Crystal record: Pt2Zn4GaSi (P-62m)

This crystal was derived from Pt2Zn4AlSi (P-6m2) by replacing Al by Ga, then rearranging the Ga and Si atoms into a pattern of space group P-62m.

The geometry is from r2SCAN (VASP, 450 eV cutoff) under symmetry constraints. Values from the machine-learned potential PET-MAD-S 1.6 follow a separate relaxation.

Computing times, on virtual CPUs of a shared Intel Xeon server
Method | k-points | One run
r2SCAN (VASP) | 6×6×4 | not given
r2SCAN (GPAW) | 6×6×4 | 47 min on 8 CPUs
TM (VASP) | 6×6×4 | not given
PET-MAD-S 1.6 | n/a | under 1 s on 1 CPU
One run is the wall time to compute the 24-atom cell from scratch, at fixed geometry with those k-points, plus any analysis of its bands, orbitals and charges, which differs between methods.

The density of states is a broadened average over interpolated bands, and can be 20% or more from the value at the Fermi level itself.

The crystal is hexagonal, P-62m (No. 189), with a = 7.270 Å, c = 8.033 Å. Its sites are Ga 2c (1/3, 2/3, 0), 1b (0, 0, 1/2); Si 1a (0, 0, 0), 2d (1/3, 2/3, 1/2); Zn 6i (0, 0.6700, 0.326), 6i (0, 0.3371, 0.171); Pt 3f (0, 0.6799, 0), 3g (0, 0.3459, 1/2).

Property | Method and value
Formation energy (eV/atom) | r2SCAN gives −0.437, PET-MAD-S 1.6 gives −0.431
Volume per atom (Å³) | r2SCAN gives 15.32, PET-MAD-S 1.6 gives 15.30
Bulk modulus (GPa) | PET-MAD-S 1.6 gives 124
Density of states within 0.4 eV of E_F (states/eV per atom) | r2SCAN gives 0.14

It has no band gap in r2SCAN.

At 0 K, PET-MAD-S 1.6 finds no imaginary vibration at the zone centre.